Relaxed structures: Cu2O

In Cu2O, one Cu atom in 16 was replaced by As or Bi. All runs used one cell of 24 atoms, in which the atoms and the lattice relaxed.

Cu2O (Pn-3m), relaxed in r2SCAN+D3(BJ)-ATM:
{"group": "Pn-3m", "origin": 2, "cell": {"a": 4.232}, "sites": [["Cu", "4b", 0, 0, 0], ["O", "2a", 0.25, 0.25, 0.25]]}

As substituting for Cu in Cu2O (Pn-3m), 1 in 16, spin-polarized, relaxed in r2SCAN:
{"group": "R-3m", "cell": {"a": 11.607, "c": 8.037}, "sites": [["As", "3b", 0, 0, 0.5], ["Cu", "9d", 0, 0.5, 0.5], ["Cu", "18g", 0, 0.24, 0.5], ["Cu", "18h", 0.0836, 0.1672, 0.143], ["O", "6c", 0, 0, 0.2356], ["O", "18h", 0.0047, 0.5024, 0.2708]]}

As substituting for Cu in Cu2O (Pn-3m), 1 in 16, spin-polarized, relaxed in PBEsol (doubtful):
{"group": "R-3m", "cell": {"a": 11.399, "c": 8.143}, "sites": [["As", "3b", 0, 0, 0.5], ["Cu", "9d", 0, 0.5, 0.5], ["Cu", "18g", 0, 0.2398, 0.5], ["Cu", "18h", 0.0829, 0.1658, 0.1409], ["O", "6c", 0, 0, 0.2423], ["O", "18h", 0.0047, 0.5023, 0.2749]]}

As substituting for Cu in Cu2O (Pn-3m), 1 in 16, spin-polarized, relaxed in r2SCAN+D3(BJ)-ATM:
{"group": "R-3m", "cell": {"a": 11.486, "c": 8.101}, "sites": [["As", "3b", 0, 0, 0.5], ["Cu", "9d", 0, 0.5, 0.5], ["Cu", "18g", 0, 0.2407, 0.5], ["Cu", "18h", 0.0835, 0.167, 0.1433], ["O", "6c", 0, 0, 0.2393], ["O", "18h", 0.0047, 0.5024, 0.2732]]}

Bi substituting for Cu in Cu2O (Pn-3m), 1 in 16, spin-polarized, relaxed in r2SCAN:
{"group": "R-3m", "cell": {"a": 11.869, "c": 7.995}, "sites": [["Bi", "3b", 0, 0, 0.5], ["Cu", "9d", 0, 0.5, 0.5], ["Cu", "18g", 0, 0.2483, 0.5], ["Cu", "18h", 0.0845, 0.169, 0.1329], ["O", "6c", 0, 0, 0.2068], ["O", "18h", 0.0061, 0.503, 0.2679]]}

Bi substituting for Cu in Cu2O (Pn-3m), 1 in 16, spin-polarized, relaxed in PBEsol:
{"group": "R-3m", "cell": {"a": 11.709, "c": 8.062}, "sites": [["Bi", "3b", 0, 0, 0.5], ["Cu", "9d", 0, 0.5, 0.5], ["Cu", "18g", 0, 0.2489, 0.5], ["Cu", "18h", 0.0845, 0.1689, 0.1323], ["O", "6c", 0, 0, 0.2113], ["O", "18h", 0.0068, 0.5034, 0.271]]}

Bi substituting for Cu in Cu2O (Pn-3m), 1 in 16, spin-polarized, relaxed in r2SCAN+D3(BJ)-ATM:
{"group": "R-3m", "cell": {"a": 11.8, "c": 8.001}, "sites": [["Bi", "3b", 0, 0, 0.5], ["Cu", "9d", 0, 0.5, 0.5], ["Cu", "18g", 0, 0.2489, 0.5], ["Cu", "18h", 0.0845, 0.1691, 0.1332], ["O", "6c", 0, 0, 0.2083], ["O", "18h", 0.0062, 0.5031, 0.2689]]}
